Computed properties of AgTeCl3F3 (Fmm2)

This crystal was built from AgTeF6 (C2/m) by replacing 50% of the F by Cl in an ordered pattern.

How was it computed?
Structure relaxed by r2SCAN in the program VASP. Relaxed separately: the machine-learned potential PET-MAD-S 1.6.

Computing times, on virtual CPUs of a shared Intel Xeon server
Method | k-points | One run
r2SCAN (VASP) | 7×7×7 | not given
r2SCAN (GPAW) | 7×7×7 | 4.4 min on 8 CPUs
r2SCAN-L (VASP) | 7×7×7 | not given
HSE06 (VASP) | 6×6×6 | not given
PET-MAD-S 1.6 | n/a | under 1 s on 1 CPU
One run is the wall time to compute the 8-atom cell from scratch, at fixed geometry with those k-points, plus any analysis of its bands, orbitals and charges, which differs between methods. HSE06 (VASP) takes its exact exchange from every second k-point along each axis.

The density of states is a broadened average over interpolated bands, and can be 20% or more from the value at the Fermi level itself.

Where are the atoms?
The crystal is orthorhombic (Fmm2). Its primitive cell in extended XYZ format, in Å:
8
Lattice="5.52 -3.56 -0.8109 5.3932 3.3158 -0.6022 -3.5713 0.2442 5.8757" pbc="T T T"
F 2.014 0.079 1.132
F 5.41 0.079 3.196
F 4.425 1.452 0.991
Cl 2.796 -1.685 3.671
Cl 4.623 -1.637 0.665
Cl 2.821 1.833 3.63
Ag 5.302 3.141 -0.453
Te 3.699 0.053 2.186

What does the calculation predict?
Property | Method and value
Formation energy (eV/atom) | r2SCAN gives −1.234, PET-MAD-S 1.6 gives −1.205
Volume per atom (Å³) | r2SCAN gives 25.36, PET-MAD-S 1.6 gives 25.50
Density of states within 0.4 eV of E_F (states/eV per atom) | r2SCAN gives 0.17

It has no band gap in r2SCAN. It has none in HSE06 either.

What is known of its stability?
At 0 K, PET-MAD-S 1.6 finds it unstable, with imaginary vibration at the zone centre (down to 34i cm⁻¹).